Relaxed structures: HfTa2Si6

The outermost plane of Si on both faces of a (001) film of HfTa2Si6 was replaced by V, Sn or Pt. The film has 18 atoms in its cell. They relaxed, at the in-plane lattice that an earlier step gave it.

A (001) film of HfTa2Si6, about 13 Å thick ({0001} on the underlying hexagonal axes), relaxed in PBEsol (VASP):
18
Lattice="4.8039 0 0 -2.3797 4.173 0 0 0 24.1055" pbc="T T F"
Si 1.233 0.539 6.45
Si 1.192 3.634 6.45
Ta -1.19 2.087 6.653
Hf 1.212 2.087 8.657
Si 3.686 0.658 8.762
Si -1.262 3.515 8.762
Si 0.001 1.351 10.949
Si 2.423 2.822 10.949
Ta 2.402 0 10.957
Ta -1.19 2.087 13.149
Si 1.173 0.67 13.157
Si 1.251 3.503 13.157
Si 3.679 0.645 15.343
Si -1.255 3.528 15.343
Hf 1.212 2.087 15.448
Ta 2.402 0 17.453
Si -0.143 1.338 17.655
Si 2.567 2.836 17.655

A (001) film of HfTa2Si6, about 13 Å thick ({0001} on the underlying hexagonal axes), with V for the outermost Si, spin-polarized, relaxed in PBEsol (VASP):
18
Lattice="4.8039 0 0 -2.3797 4.173 0 0 0 24.2301" pbc="T T F"
V 1.214 0.604 6.465
V 1.211 3.569 6.465
Ta -1.19 2.087 6.644
Si 3.622 0.614 8.734
Si -1.197 3.559 8.734
Hf 1.212 2.087 8.778
Ta 2.402 0 10.994
Si -0.006 1.336 11.017
Si 2.431 2.837 11.017
Si 1.164 0.656 13.213
Ta -1.19 2.087 13.236
Si 1.26 3.517 13.213
Si 3.685 0.723 15.496
Hf 1.212 2.087 15.452
Si -1.261 3.45 15.496
Ta 2.402 0 17.586
V -0.077 1.353 17.765
V 2.501 2.82 17.765

A (001) film of HfTa2Si6, about 13 Å thick ({0001} on the underlying hexagonal axes), with Sn for the outermost Si, relaxed in PBEsol (VASP):
18
Lattice="4.8039 0 0 -2.3797 4.173 0 0 0 24.2301" pbc="T T F"
Sn 1.207 0.693 6.026
Sn 1.217 3.48 6.026
Ta -1.19 2.087 6.737
Hf 1.212 2.087 8.698
Si 3.676 0.69 8.852
Si -1.251 3.483 8.852
Ta 2.402 0 11.043
Si 0.015 1.353 10.998
Si 2.41 2.82 10.998
Si 1.168 0.683 13.232
Ta -1.19 2.087 13.187
Si 1.256 3.49 13.232
Si 3.645 0.638 15.379
Si -1.221 3.535 15.379
Hf 1.212 2.087 15.532
Ta 2.402 0 17.493
Sn 0.004 1.392 18.205
Sn 2.42 2.781 18.205

A (001) film of HfTa2Si6, about 13 Å thick ({0001} on the underlying hexagonal axes), with Pt for the outermost Si, relaxed in PBEsol (VASP):
18
Lattice="4.8039 0 0 -2.3797 4.173 0 0 0 24.2301" pbc="T T F"
Pt 1.213 0.692 6.47
Pt 1.211 3.481 6.47
Ta -1.19 2.087 6.665
Hf 1.212 2.087 8.725
Si 3.671 0.634 8.781
Si -1.247 3.539 8.781
Ta 2.402 0 10.998
Si 0.003 1.353 11.024
Si 2.421 2.82 11.024
Si 1.174 0.673 13.206
Ta -1.19 2.087 13.233
Si 1.251 3.5 13.206
Si 3.692 0.67 15.449
Si -1.268 3.503 15.449
Hf 1.212 2.087 15.505
Ta 2.402 0 17.565
Pt 0 1.396 17.76
Pt 2.424 2.777 17.76
